Relaxed structures: W4As3Te2I3

Sheets with different numbers of (001) layers were taken from layered W4As3Te2I3, stacked as in the bulk. Indices refer to the conventional cell of the ordered crystal (Pm). Each sheet stands free in vacuum, and its atoms and in-plane lattice relaxed.

W4As3Te2I3 (Pm), relaxed in PBE+D3(BJ) (VASP):
{"group": "Pm", "cell": {"a": 6.026, "b": 3.44, "c": 13.267, "beta": 91.67}, "sites": [["As", "1a", 0.3471, 0, 0.8732], ["As", "1b", 0.4845, 0.5, 0.3937], ["As", "1b", 0.8556, 0.5, 0.8873], ["I", "1a", 0.003, 0, 0.3753], ["I", "1a", 0.994, 0, 0.121], ["I", "1b", 0.4832, 0.5, 0.0773], ["Te", "1a", 0.3364, 0, 0.6265], ["Te", "1b", 0.8361, 0.5, 0.617], ["W", "1a", 0.3914, 0, 0.2525], ["W", "1a", 0.996, 0, 0.7636], ["W", "1b", 0.5313, 0.5, 0.7638], ["W", "1b", 0.7413, 0.5, 0.2487]]}

A sheet of W4As3Te2I3 (Pm), 1 layer, unstable to distortion according to a learned potential, relaxed in PBE+D3(BJ) (VASP):
12
Lattice="6.0331 0 0 0 3.4411 0 0 0 23.3247" pbc="T T F"
As 2.757 1.721 6.494
I 5.881 0 6.742
W 2.254 0 8.374
W 4.338 1.721 8.429
I 5.941 0 10.115
I 2.88 1.721 10.725
As 5.235 1.721 13.234
As 2.149 0 13.444
W 0.068 0 14.898
W 3.331 1.721 14.88
Te 2.192 0 16.693
Te 5.205 1.721 16.85

A sheet of W4As3Te2I3 (Pm), 2 layers, relaxed in PBE+D3(BJ) (VASP):
24
Lattice="6.0289 0 0 0 3.4399 0 0 0 36.608" pbc="T T F"
As 2.754 1.72 6.488
I 5.877 0 6.735
W 2.25 0 8.367
W 4.338 1.72 8.422
I 5.937 0 10.111
I 2.879 1.72 10.714
As 5.209 1.72 13.233
As 2.142 0 13.429
W 0.068 0 14.879
W 3.304 1.72 14.873
Te 2.178 0 16.693
Te 5.194 1.72 16.826
As 3.178 1.72 19.799
I 0.283 0 20.044
W 2.676 0 21.674
W 4.778 1.72 21.725
I 0.33 0 23.414
I 3.297 1.72 24.008
As 5.664 1.72 26.52
As 2.584 0 26.729
W 0.502 0 28.184
W 3.762 1.72 28.168
Te 2.623 0 29.981
Te 5.636 1.72 30.138
